Relaxed structures: SiGe5N8

Biaxial strain was applied to SiGe5N8 in the (001) plane. Positive strain is tensile. The atoms and the rest of the lattice relaxed, so that the only stress is the imposed one.

SiGe5N8 (I-4), -0.75% biaxial strain in the (001) plane, relaxed in PBEsol (GPAW):
{"group": "I-4", "cell": {"a": 6.746, "c": 6.801}, "sites": [["Ge", "2b", 0, 0, 0.5], ["Ge", "8g", 0.1286, 0.2503, 0.8778], ["N", "8g", 0.0219, 0.776, 0.6529], ["N", "8g", 0.0229, 0.7147, 0.1049], ["Si", "2c", 0, 0.5, 0.25]]}

SiGe5N8 (I-4), +0.75% biaxial strain in the (001) plane, relaxed in PBEsol (GPAW):
{"group": "I-4", "cell": {"a": 6.848, "c": 6.684}, "sites": [["Ge", "2b", 0, 0, 0.5], ["Ge", "8g", 0.1309, 0.2502, 0.8779], ["N", "8g", 0.0249, 0.7776, 0.6537], ["N", "8g", 0.0253, 0.7134, 0.1047], ["Si", "2c", 0, 0.5, 0.25]]}

SiGe5N8 (I-4), +1.5% biaxial strain in the (001) plane, relaxed in PBEsol (GPAW):
{"group": "I-4", "cell": {"a": 6.899, "c": 6.627}, "sites": [["Ge", "2b", 0, 0, 0.5], ["Ge", "8g", 0.1318, 0.2502, 0.8779], ["N", "8g", 0.0262, 0.7783, 0.6539], ["N", "8g", 0.0264, 0.7129, 0.1048], ["Si", "2c", 0, 0.5, 0.25]]}

SiGe5N8 (I-4), +1.5% biaxial strain in the (001) plane, other dimensions held, relaxed in PBEsol (GPAW):
{"group": "I-4", "cell": {"a": 6.899, "c": 6.741}, "sites": [["Ge", "2b", 0, 0, 0.5], ["Ge", "8g", 0.1305, 0.2503, 0.8777], ["N", "8g", 0.027, 0.7797, 0.6557], ["N", "8g", 0.0271, 0.7115, 0.1028], ["Si", "2c", 0, 0.5, 0.25]]}
